Relaxed structures: SrGa2

In SrGa2, every Ga atom was replaced by B, Si or Ge. Each began in the structure of SrGa2, and the atoms and the lattice relaxed within its symmetry.

SrGa2 (P6/mmm), relaxed in RPBE (VASP):
{"group": "P6/mmm", "cell": {"a": 4.425, "c": 4.87}, "sites": [["Ga", "2d", "1/3", "2/3", 0.5], ["Sr", "1a", 0, 0, 0]]}

SrGa2 (P6/mmm), relaxed in r2SCAN+D3(BJ)-ATM (our DFT code):
{"group": "P6/mmm", "cell": {"a": 4.3, "c": 4.746}, "sites": [["Ga", "2d", "1/3", "2/3", 0.5], ["Sr", "1a", 0, 0, 0]]}

SrGa2 (P6/mmm), relaxed in PBE (CP2K):
{"group": "P6/mmm", "cell": {"a": 4.392, "c": 4.8}, "sites": [["Ga", "2d", "1/3", "2/3", 0.5], ["Sr", "1a", 0, 0, 0]]}

SrB2 (P6/mmm), relaxed in r2SCAN (our DFT code):
{"group": "P6/mmm", "cell": {"a": 3.309, "c": 4.422}, "sites": [["B", "2d", "1/3", "2/3", 0.5], ["Sr", "1a", 0, 0, 0]]}

SrB2 (P6/mmm), relaxed in PBEsol (our DFT code):
{"group": "P6/mmm", "cell": {"a": 3.268, "c": 4.378}, "sites": [["B", "2d", "1/3", "2/3", 0.5], ["Sr", "1a", 0, 0, 0]]}

SrB2 (P6/mmm), relaxed in RPBE (VASP):
{"group": "P6/mmm", "cell": {"a": 3.341, "c": 4.458}, "sites": [["B", "2d", "1/3", "2/3", 0.5], ["Sr", "1a", 0, 0, 0]]}

SrB2 (P6/mmm), relaxed in r2SCAN+D3(BJ)-ATM (our DFT code):
{"group": "P6/mmm", "cell": {"a": 3.296, "c": 4.411}, "sites": [["B", "2d", "1/3", "2/3", 0.5], ["Sr", "1a", 0, 0, 0]]}

SrB2 (P6/mmm), relaxed in PBE (CP2K):
{"group": "P6/mmm", "cell": {"a": 3.313, "c": 4.43}, "sites": [["B", "2d", "1/3", "2/3", 0.5], ["Sr", "1a", 0, 0, 0]]}

SrSi2 (P6/mmm), unstable to distortion according to a learned potential, relaxed in r2SCAN (our DFT code):
{"group": "P6/mmm", "cell": {"a": 4.092, "c": 4.698}, "sites": [["Si", "2d", "1/3", "2/3", 0.5], ["Sr", "1a", 0, 0, 0]]}

SrSi2 (P6/mmm), unstable to distortion according to a learned potential, relaxed in RPBE (VASP):
{"group": "P6/mmm", "cell": {"a": 4.19, "c": 4.7}, "sites": [["Si", "2d", "1/3", "2/3", 0.5], ["Sr", "1a", 0, 0, 0]]}

SrSi2 (P6/mmm), unstable to distortion according to a learned potential, relaxed in r2SCAN+D3(BJ)-ATM (our DFT code):
{"group": "P6/mmm", "cell": {"a": 4.073, "c": 4.666}, "sites": [["Si", "2d", "1/3", "2/3", 0.5], ["Sr", "1a", 0, 0, 0]]}

SrSi2 (P6/mmm), unstable to distortion according to a learned potential, relaxed in PBE (CP2K):
{"group": "P6/mmm", "cell": {"a": 4.14, "c": 4.63}, "sites": [["Si", "2d", "1/3", "2/3", 0.5], ["Sr", "1a", 0, 0, 0]]}

SrGe2 (P6/mmm), relaxed in r2SCAN (our DFT code):
{"group": "P6/mmm", "cell": {"a": 4.44, "c": 4.507}, "sites": [["Ge", "2d", "1/3", "2/3", 0.5], ["Sr", "1a", 0, 0, 0]]}

SrGe2 (P6/mmm), relaxed in PBEsol (our DFT code):
{"group": "P6/mmm", "cell": {"a": 4.425, "c": 4.403}, "sites": [["Ge", "2d", "1/3", "2/3", 0.5], ["Sr", "1a", 0, 0, 0]]}

SrGe2 (P6/mmm), relaxed in RPBE (VASP):
{"group": "P6/mmm", "cell": {"a": 4.578, "c": 4.572}, "sites": [["Ge", "2d", "1/3", "2/3", 0.5], ["Sr", "1a", 0, 0, 0]]}

SrGe2 (P6/mmm), relaxed in r2SCAN+D3(BJ)-ATM (our DFT code):
{"group": "P6/mmm", "cell": {"a": 4.419, "c": 4.473}, "sites": [["Ge", "2d", "1/3", "2/3", 0.5], ["Sr", "1a", 0, 0, 0]]}

SrGe2 (P6/mmm), relaxed in PBE (CP2K):
{"group": "P6/mmm", "cell": {"a": 4.537, "c": 4.575}, "sites": [["Ge", "2d", "1/3", "2/3", 0.5], ["Sr", "1a", 0, 0, 0]]}

SrSi2 (P6/mmm), held on the lattice of SrGa2, relaxed in r2SCAN (our DFT code):
{"group": "P6/mmm", "cell": {"a": 4.317, "c": 4.775}, "sites": [["Si", "2d", "1/3", "2/3", 0.5], ["Sr", "1a", 0, 0, 0]]}

SrSi2 (P6/mmm), held on the lattice of SrGa2, relaxed in PBEsol (our DFT code):
{"group": "P6/mmm", "cell": {"a": 4.297, "c": 4.691}, "sites": [["Si", "2d", "1/3", "2/3", 0.5], ["Sr", "1a", 0, 0, 0]]}

SrSi2 (P6/mmm), held on the lattice of SrGa2, relaxed in RPBE (VASP):
{"group": "P6/mmm", "cell": {"a": 4.425, "c": 4.87}, "sites": [["Si", "2d", "1/3", "2/3", 0.5], ["Sr", "1a", 0, 0, 0]]}

SrSi2 (P6/mmm), held on the lattice of SrGa2, relaxed in r2SCAN+D3(BJ)-ATM (our DFT code):
{"group": "P6/mmm", "cell": {"a": 4.3, "c": 4.747}, "sites": [["Si", "2d", "1/3", "2/3", 0.5], ["Sr", "1a", 0, 0, 0]]}

SrSi2 (P6/mmm), held on the lattice of SrGa2, relaxed in PBE (CP2K):
{"group": "P6/mmm", "cell": {"a": 4.392, "c": 4.8}, "sites": [["Si", "2d", "1/3", "2/3", 0.5], ["Sr", "1a", 0, 0, 0]]}
